Relaxed structures: Pt2NiZn

Films of Pt2NiZn with (100) faces were cut to different thicknesses. Each has the bulk's composition, and bare surfaces. Indices refer to the conventional cell of the ordered crystal (I4/mmm). On the tetragonal axes of the simpler crystal in which Ni and Zn aren't told apart, (100) is of the type {110}. The in-plane lattice was held at the bulk's, and all atoms relaxed.

Pt2NiZn (I4/mmm), spin-polarized, relaxed in PBEsol:
{"group": "I4/mmm", "cell": {"a": 3.887, "c": 7.099}, "sites": [["Ni", "2a", 0, 0, 0], ["Pt", "4d", 0, 0.5, 0.25], ["Zn", "2b", 0, 0, 0.5]]}

The (100) surface of Pt2NiZn (I4/mmm), 3.9 Å film, spin-polarized, relaxed in r2SCAN:
8
Lattice="3.9274 0 0 0 7.0895 0 0 0 14.9441" pbc="T T F"
Zn 1.964 0 6.312
Pt 0 1.941 6.566
Pt 0 5.149 6.566
Ni 1.964 3.545 6.722
Ni 0 0 8.222
Pt 1.964 1.604 8.378
Pt 1.964 5.485 8.378
Zn 0 3.545 8.632

The (100) surface of Pt2NiZn (I4/mmm), 3.9 Å film, spin-polarized, relaxed in PBEsol:
8
Lattice="3.887 0 0 0 7.0987 0 0 0 14.9441" pbc="T T F"
Zn 1.943 0 6.269
Pt 0 2.019 6.594
Pt 0 5.079 6.594
Ni 1.943 3.549 6.821
Ni 0 0 8.123
Pt 1.943 1.53 8.35
Pt 1.943 5.568 8.35
Zn 0 3.549 8.675

The (100) surface of Pt2NiZn (I4/mmm), 5.8 Å film, spin-polarized, relaxed in r2SCAN:
12
Lattice="3.9274 0 0 0 7.0895 0 0 0 16.8882" pbc="T T F"
Zn 1.964 0 6.382
Pt 0 1.797 6.557
Ni 1.964 3.545 6.571
Pt 0 5.292 6.557
Ni 0 0 8.444
Pt 1.964 1.719 8.444
Zn 0 3.545 8.444
Pt 1.964 5.371 8.444
Pt 0 1.797 10.331
Ni 1.964 3.545 10.317
Pt 0 5.292 10.331
Zn 1.964 0 10.506

The (100) surface of Pt2NiZn (I4/mmm), 5.8 Å film, spin-polarized, relaxed in PBEsol:
12
Lattice="3.887 0 0 0 7.0987 0 0 0 16.8882" pbc="T T F"
Zn 1.943 0 6.391
Pt 0 1.813 6.577
Ni 1.943 3.549 6.636
Pt 0 5.286 6.577
Ni 0 0 8.444
Pt 1.943 1.702 8.444
Zn 0 3.549 8.444
Pt 1.943 5.397 8.444
Pt 0 1.813 10.311
Ni 1.943 3.549 10.252
Pt 0 5.286 10.311
Zn 1.943 0 10.497

The (100) surface of Pt2NiZn (I4/mmm), 7.8 Å film, spin-polarized, relaxed in r2SCAN:
16
Lattice="3.9274 0 0 0 7.0895 0 0 0 18.8324" pbc="T T F"
Zn 1.964 0 6.419
Pt 0 1.835 6.547
Ni 1.964 3.545 6.525
Pt 0 5.254 6.547
Ni 0 0 8.386
Pt 1.964 1.77 8.432
Pt 1.964 5.32 8.432
Zn 0 3.545 8.485
Zn 1.964 0 10.347
Pt 0 1.775 10.4
Ni 1.964 3.545 10.447
Pt 0 5.314 10.4
Ni 0 0 12.307
Pt 1.964 1.71 12.285
Pt 1.964 5.38 12.285
Zn 0 3.545 12.414

The (100) surface of Pt2NiZn (I4/mmm), 7.8 Å film, spin-polarized, relaxed in PBEsol:
16
Lattice="3.887 0 0 0 7.0987 0 0 0 18.8324" pbc="T T F"
Zn 1.943 0 6.446
Pt 0 1.849 6.574
Ni 1.943 3.549 6.587
Pt 0 5.249 6.574
Ni 0 0 8.388
Pt 1.943 1.766 8.448
Pt 1.943 5.333 8.448
Zn 0 3.549 8.495
Zn 1.943 0 10.337
Pt 0 1.784 10.384
Ni 1.943 3.549 10.445
Pt 0 5.315 10.384
Ni 0 0 12.245
Pt 1.943 1.7 12.258
Pt 1.943 5.399 12.258
Zn 0 3.549 12.386

The (100) surface of Pt2NiZn (I4/mmm), 9.7 Å film, spin-polarized, relaxed in r2SCAN:
20
Lattice="3.9274 0 0 0 7.0895 0 0 0 20.7765" pbc="T T F"
Zn 1.964 0 6.409
Pt 0 1.849 6.541
Ni 1.964 3.545 6.529
Pt 0 5.241 6.541
Ni 0 0 8.353
Pt 1.964 1.755 8.427
Pt 1.964 5.335 8.427
Zn 0 3.545 8.496
Zn 1.964 0 10.388
Pt 0 1.735 10.388
Ni 1.964 3.545 10.388
Pt 0 5.354 10.388
Pt 1.964 1.755 12.35
Zn 0 3.545 12.281
Pt 1.964 5.335 12.35
Ni 0 0 12.423
Pt 0 1.849 14.235
Ni 1.964 3.545 14.247
Pt 0 5.241 14.235
Zn 1.964 0 14.368

The (100) surface of Pt2NiZn (I4/mmm), 9.7 Å film, spin-polarized, relaxed in PBEsol:
20
Lattice="3.887 0 0 0 7.0987 0 0 0 20.7765" pbc="T T F"
Zn 1.943 0 6.443
Pt 0 1.864 6.576
Ni 1.943 3.549 6.616
Pt 0 5.235 6.576
Ni 0 0 8.356
Pt 1.943 1.747 8.452
Zn 0 3.549 8.523
Pt 1.943 5.351 8.452
Zn 1.943 0 10.388
Pt 0 1.732 10.388
Ni 1.943 3.549 10.388
Pt 0 5.367 10.388
Pt 1.943 1.747 12.324
Zn 0 3.549 12.254
Pt 1.943 5.351 12.324
Ni 0 0 12.421
Pt 0 1.864 14.2
Ni 1.943 3.549 14.16
Pt 0 5.235 14.2
Zn 1.943 0 14.333
